Relaxed structures: In3Ga2AlAs6

In In3Ga2AlAs6, one In atom in 6 (site 2 of 2) was replaced by Mg, Cd or Pb. All runs used one cell of 24 atoms, in which the atoms and the lattice relaxed.

In3Ga2AlAs6 (P2), relaxed in r2SCAN:
{"group": "P2", "cell": {"a": 5.878, "b": 5.92, "c": 9.274, "beta": 108.47}, "sites": [["Al", "1c", 0.5, 0, 0], ["As", "1b", 0, 0.77, 0.5], ["As", "1d", 0.5, 0.23, 0.5], ["As", "2e", 0.1669, 0.2294, 0.8335], ["As", "2e", 0.3334, 0.7706, 0.1665], ["Ga", "2e", 0.1668, 0, 0.3336], ["In", "1a", 0, 0.5, 0], ["In", "2e", 0.3334, 0.5, 0.6668]]}

In3Ga2AlAs6 (P2), relaxed in PBEsol:
{"group": "P2", "cell": {"a": 5.869, "b": 5.9, "c": 9.25, "beta": 108.49}, "sites": [["Al", "1c", 0.5, 0, 0], ["As", "1b", 0, 0.7698, 0.5], ["As", "1d", 0.5, 0.2301, 0.5], ["As", "2e", 0.1664, 0.2298, 0.8333], ["As", "2e", 0.3332, 0.7702, 0.1667], ["Ga", "2e", 0.1669, 0, 0.3337], ["In", "1a", 0, 0.5, 0], ["In", "2e", 0.3334, 0.5, 0.6668]]}

In3Ga2AlAs6 (started in P2), relaxed in HSE06:
{"group": "C222", "cell": {"a": 5.882, "b": 17.641, "c": 5.92}, "sites": [["Al", "2b", 0, 0.5, 0], ["As", "4k", 0.25, 0.25, 0.769], ["As", "8l", 0.2497, 0.4168, 0.2301], ["Ga", "4g", 0, 0.1668, 0], ["In", "2d", 0, 0, 0.5], ["In", "4h", 0, 0.3335, 0.5]]}

Mg substituting for In (site 2 of 2) in In3Ga2AlAs6 (P2), 1 in 6, relaxed in r2SCAN:
24
Lattice="5.8163 -0.0256 -5.9646 -5.8162 0.0261 -5.9645 -2.9469 8.7805 -0.0003" pbc="T T T"
As -1.423 4.425 -10.568
In -2.889 2.969 -8.962
Mg -0.026 5.853 -8.932
In -2.919 8.763 -8.907
As 1.389 4.409 -7.352
As -1.456 1.483 -7.346
As -4.368 4.406 -7.342
As -1.443 7.285 -7.348
Ga 0.011 2.935 -5.955
Ga -5.846 2.952 -5.965
Ga 2.883 5.78 -5.963
Ga -2.933 5.907 -5.962
Al -5.841 8.79 -5.966
Al -0.058 8.754 -5.954
As -4.369 1.48 -4.605
As 1.449 1.454 -4.58
As -1.49 4.39 -4.598
As -4.444 7.294 -4.607
As 1.44 7.298 -4.599
In -0.025 5.845 -2.975
In -2.979 8.747 -2.999
In -2.949 2.953 -2.942
As -1.468 1.449 -1.383
As -1.501 7.311 -1.378

Mg substituting for In (site 2 of 2) in In3Ga2AlAs6 (P2), 1 in 6, relaxed in PBEsol:
24
Lattice="5.8021 -0.0251 -5.9539 -5.8019 0.0253 -5.9538 -2.9388 8.7504 -0.0001" pbc="T T T"
As -1.414 4.411 -10.552
In -2.879 2.964 -8.95
Mg -0.025 5.833 -8.918
In -2.91 8.734 -8.889
As -1.45 1.484 -7.338
As -4.355 4.391 -7.33
As 1.383 4.394 -7.336
As -1.438 7.259 -7.334
Al -2.887 0.012 -5.96
Ga -5.831 2.938 -5.959
Ga 2.876 5.759 -5.953
Ga -2.925 5.885 -5.951
Ga 0.01 2.923 -5.939
Al -0.057 8.726 -5.937
As -4.359 1.476 -4.594
As 1.444 1.451 -4.562
As -1.488 4.375 -4.587
As -4.434 7.266 -4.601
As 1.443 7.272 -4.586
In -0.025 5.825 -2.97
In -2.974 8.713 -2.998
In -2.944 2.943 -2.935
As -1.464 1.442 -1.385
As -1.501 7.284 -1.378

Mg substituting for In (site 2 of 2) in In3Ga2AlAs6 (P2), 1 in 6, relaxed in HSE06:
24
Lattice="5.8525 0.0023 -5.9614 -5.8347 -0.0049 -5.9441 -2.9163 8.7775 0.0063" pbc="T T T"
As -1.395 4.41 -10.526
In -2.879 2.955 -8.952
Mg 0.018 5.865 -8.93
In -2.873 8.76 -8.895
As -1.444 1.471 -7.327
As -4.354 4.385 -7.315
As 1.434 4.409 -7.331
As -1.399 7.283 -7.321
Ga -5.853 2.928 -5.95
Ga 2.934 5.808 -5.957
Ga 0.028 2.938 -5.947
Ga -2.91 5.905 -5.948
Al -5.81 8.772 -5.948
Al -0.007 8.772 -5.946
As -4.373 1.453 -4.58
As 1.47 1.46 -4.56
As -1.468 4.388 -4.574
As -4.419 7.283 -4.575
As 1.487 7.314 -4.578
In 0.007 5.853 -2.975
In -2.943 8.746 -3.001
In -2.943 2.943 -2.948
As -1.464 1.44 -1.374
As -1.466 7.313 -1.365

Cd substituting for In (site 2 of 2) in In3Ga2AlAs6 (P2), 1 in 6, relaxed in r2SCAN:
24
Lattice="5.8196 -0.018 -5.9543 -5.817 0.0188 -5.9517 -2.9367 8.8273 0.0001" pbc="T T T"
As -1.434 4.422 -10.566
In -2.887 2.981 -8.936
Cd -0.016 5.888 -8.916
In -2.912 8.819 -8.903
As -1.45 1.494 -7.33
As -4.367 4.427 -7.329
As 1.417 4.407 -7.316
As -1.454 7.353 -7.31
Al -2.901 0.016 -5.966
Ga -5.836 2.953 -5.965
Ga 2.892 5.847 -5.953
Ga -2.925 5.908 -5.951
Ga 0.009 2.943 -5.933
Al -0.038 8.815 -5.933
As -4.368 1.482 -4.595
As 1.453 1.464 -4.56
As -1.481 4.412 -4.582
As 1.447 7.343 -4.583
As -4.415 7.355 -4.618
In -2.942 2.958 -2.952
In -0.018 5.878 -2.975
In -2.965 8.796 -2.986
As -1.469 1.453 -1.38
As -1.487 7.349 -1.377

Cd substituting for In (site 2 of 2) in In3Ga2AlAs6 (P2), 1 in 6, relaxed in PBEsol:
24
Lattice="5.8067 -0.0212 -5.9351 -5.8042 0.0219 -5.9327 -2.935 8.799 0.0001" pbc="T T T"
As -1.427 4.416 -10.524
In -2.882 2.974 -8.908
Cd -0.019 5.868 -8.887
In -2.911 8.791 -8.872
As -1.446 1.492 -7.31
As -4.359 4.415 -7.306
As 1.406 4.399 -7.303
As -1.451 7.321 -7.298
Al -2.894 0.016 -5.945
Ga -5.827 2.948 -5.944
Ga 0.009 2.935 -5.915
Ga 2.882 5.819 -5.934
Ga -2.921 5.893 -5.932
Al -0.044 8.783 -5.914
As -4.361 1.482 -4.578
As -1.48 4.398 -4.568
As -4.414 7.323 -4.595
As 1.443 7.315 -4.568
As 1.447 1.46 -4.544
In -0.021 5.858 -2.965
In -2.964 8.767 -2.977
In -2.937 2.95 -2.94
As -1.464 1.45 -1.378
As -1.491 7.323 -1.374

Cd substituting for In (site 2 of 2) in In3Ga2AlAs6 (P2), 1 in 6, relaxed in HSE06:
24
Lattice="5.8307 0.0035 -5.9533 -5.8315 -0.0044 -5.9541 -2.9092 8.8312 0.0004" pbc="T T T"
As -1.426 4.42 -10.551
In -2.888 2.968 -8.949
Cd 0.003 5.897 -8.933
In -2.885 8.82 -8.914
As -1.451 1.488 -7.331
As -4.361 4.415 -7.329
As 1.436 4.42 -7.311
As -1.431 7.361 -7.303
Al -2.905 0 -5.972
Ga -5.845 2.938 -5.971
Ga -2.911 5.905 -5.954
Ga 2.919 5.866 -5.954
Al 2.904 0.001 -5.937
Ga 0.017 2.943 -5.938
As -4.372 1.467 -4.592
As 1.462 1.471 -4.554
As -1.467 4.415 -4.572
As -4.394 7.357 -4.605
As 1.475 7.361 -4.574
In -2.939 2.95 -2.962
In 0.003 5.89 -2.977
In -2.935 8.803 -2.996
As -1.467 1.45 -1.379
As -1.462 7.359 -1.371

Pb substituting for In (site 2 of 2) in In3Ga2AlAs6 (P2), 1 in 6, relaxed in r2SCAN:
24
Lattice="5.8949 0.0001 -5.9704 -5.9173 0.0027 -5.9926 -2.955 8.8356 -0.0077" pbc="T T T"
As -1.581 4.358 -10.699
In -0.022 0.021 -8.975
In -2.985 2.953 -8.978
Pb -0.021 5.835 -8.975
As -1.484 1.509 -7.369
As -4.448 4.426 -7.369
As 1.552 4.36 -7.251
As -1.541 7.426 -7.301
Al -2.964 0.04 -6.012
Al 2.941 0.016 -5.953
Ga -5.922 2.921 -6.034
Ga -2.971 5.886 -5.991
Ga 2.946 5.935 -5.973
Ga -0.004 2.929 -5.94
As -4.411 7.419 -4.692
As -4.44 1.488 -4.619
As 1.466 1.456 -4.57
As -1.486 4.429 -4.604
As 1.462 7.378 -4.596
In -2.941 2.934 -2.997
In -0.005 5.891 -2.989
In -2.957 8.804 -2.998
As -1.479 1.436 -1.397
As -1.465 7.374 -1.377

Pb substituting for In (site 2 of 2) in In3Ga2AlAs6 (P2), 1 in 6, relaxed in PBEsol:
24
Lattice="5.8854 0.0071 -5.9405 -5.9135 -0.005 -5.9684 -2.9406 8.8084 -0.0085" pbc="T T T"
As -1.595 4.342 -10.65
In -0.022 0.021 -8.937
In -2.989 2.926 -8.937
Pb -0.018 5.789 -8.938
As -1.478 1.499 -7.332
As -4.44 4.408 -7.339
As -1.52 7.393 -7.286
As 1.562 4.356 -7.209
Al -2.965 0.039 -5.979
Ga -5.915 2.912 -6.012
Ga -2.961 5.865 -5.969
Al 2.937 0.021 -5.935
Ga -0.006 2.925 -5.915
Ga 2.949 5.944 -5.943
As -4.407 7.383 -4.654
As 1.456 1.448 -4.553
As -4.44 1.488 -4.595
As -1.48 4.42 -4.581
As 1.464 7.368 -4.568
In -2.935 2.927 -2.989
In 0.004 5.875 -2.977
In -2.947 8.774 -2.983
As -1.475 1.44 -1.394
As -1.448 7.357 -1.372
